Relaxed structures: MoReS3Se

In MoReS3Se, every Re atom was replaced by Sn or W. Each began in the structure of MoReS3Se, and the atoms and the lattice relaxed within its symmetry.

MoReS3Se (P3m1), spin-polarized, unstable to distortion according to a learned potential, relaxed in PBE+D3(BJ) (VASP):
{"group": "P3m1", "cell": {"a": 3.174, "c": 24.348}, "sites": [["Mo", "1a", 0, 0, 0.1288], ["Mo", "1c", "2/3", "1/3", 0.8827], ["Re", "1a", 0, 0, 0.614], ["Re", "1c", "2/3", "1/3", 0.3725], ["S", "1a", 0, 0, 0.3098], ["S", "1a", 0, 0, 0.4359], ["S", "1a", 0, 0, 0.9461], ["S", "1c", "2/3", "1/3", 0.0648], ["S", "1c", "2/3", "1/3", 0.1928], ["S", "1c", "2/3", "1/3", 0.5524], ["Se", "1a", 0, 0, 0.8116], ["Se", "1c", "2/3", "1/3", 0.6885]]}

MoSnS3Se (P3m1), relaxed in PBE+D3(BJ) (VASP) (doubtful):
{"group": "P3m1", "cell": {"a": 3.395, "c": 24.221}, "sites": [["Mo", "1a", 0, 0, 0.1262], ["Mo", "1c", "2/3", "1/3", 0.8845], ["S", "1a", 0, 0, 0.3032], ["S", "1a", 0, 0, 0.4388], ["S", "1a", 0, 0, 0.9452], ["S", "1c", "2/3", "1/3", 0.0647], ["S", "1c", "2/3", "1/3", 0.1879], ["S", "1c", "2/3", "1/3", 0.5504], ["Se", "1a", 0, 0, 0.8163], ["Se", "1c", "2/3", "1/3", 0.6944], ["Sn", "1a", 0, 0, 0.6175], ["Sn", "1c", "2/3", "1/3", 0.371]]}

MoWS3Se (P3m1), relaxed in PBE+D3(BJ) (VASP):
{"group": "P3m1", "cell": {"a": 3.182, "c": 24.546}, "sites": [["Mo", "1a", 0, 0, 0.1268], ["Mo", "1c", "2/3", "1/3", 0.8825], ["S", "1a", 0, 0, 0.3088], ["S", "1a", 0, 0, 0.4363], ["S", "1a", 0, 0, 0.9453], ["S", "1c", "2/3", "1/3", 0.0635], ["S", "1c", "2/3", "1/3", 0.1901], ["S", "1c", "2/3", "1/3", 0.5549], ["Se", "1a", 0, 0, 0.8124], ["Se", "1c", "2/3", "1/3", 0.6888], ["W", "1a", 0, 0, 0.6182], ["W", "1c", "2/3", "1/3", 0.3725]]}

MoSnS3Se (P3m1), held on the lattice of MoReS3Se, relaxed in PBE+D3(BJ) (VASP):
{"group": "P3m1", "cell": {"a": 3.173, "c": 24.351}, "sites": [["Mo", "1a", 0, 0, 0.1269], ["Mo", "1c", "2/3", "1/3", 0.8909], ["S", "1a", 0, 0, 0.2967], ["S", "1a", 0, 0, 0.4371], ["S", "1a", 0, 0, 0.9538], ["S", "1c", "2/3", "1/3", 0.0633], ["S", "1c", "2/3", "1/3", 0.1905], ["S", "1c", "2/3", "1/3", 0.5395], ["Se", "1a", 0, 0, 0.8203], ["Se", "1c", "2/3", "1/3", 0.703], ["Sn", "1a", 0, 0, 0.6114], ["Sn", "1c", "2/3", "1/3", 0.3666]]}
